Monoclinic Ta4Ru2N3 from first principles

Ta4Ru2N3 was built from Ta4Nb2N3 (C2/m; itself made from Ta2N by substitution) by replacing Nb by Ru.

How was it computed?
PBEsol: plane-wave DFT (Quantum ESPRESSO), gave the structure
MACE-MPA-0: machine-learned potential, relaxed for itself

Computing times, on virtual CPUs of a shared AMD EPYC server
Method | k-points | One run
PBEsol (Quantum ESPRESSO) | 7×7×6 | 3 min on 8 CPUs
r2SCAN (VASP) | 7×7×6 | not given
MACE-MPA-0 | n/a | under 1 s on 1 CPU
One run is the wall time to compute the 9-atom cell from scratch, at fixed geometry with those k-points, plus any analysis of its bands, orbitals and charges, which differs between methods.

The density of states is a broadened average over interpolated bands, and can be 20% or more from the value at the Fermi level itself.

Where are the atoms?
The crystal is monoclinic, C2/m (No. 12), with a = 5.149 Å, b = 9.099 Å, c = 4.800 Å, β = 90.4°. Its sites are N 4h (0, 0.318, 1/2), 2a (0, 0, 0); Ru 4i (0.335, 0, 0.268); Ta 8j (0.323, 0.338, 0.238).

What is known of its stability?
At 0 K, MACE-MPA-0 finds no imaginary vibration in a supercell of 72 atoms.

What does the calculation predict?
Property | Method and value
Formation energy (eV/atom) | PBEsol gives −0.699, MACE-MPA-0 gives −0.630
Volume per atom (Å³) | PBEsol gives 12.49, MACE-MPA-0 gives 12.70
Bulk modulus (GPa) | MACE-MPA-0 gives 235
Density of states at E_F (states/eV per atom) | PBEsol gives 0.60

It has no band gap in PBEsol, and the states at the Fermi level are mainly Ru d and Ta d.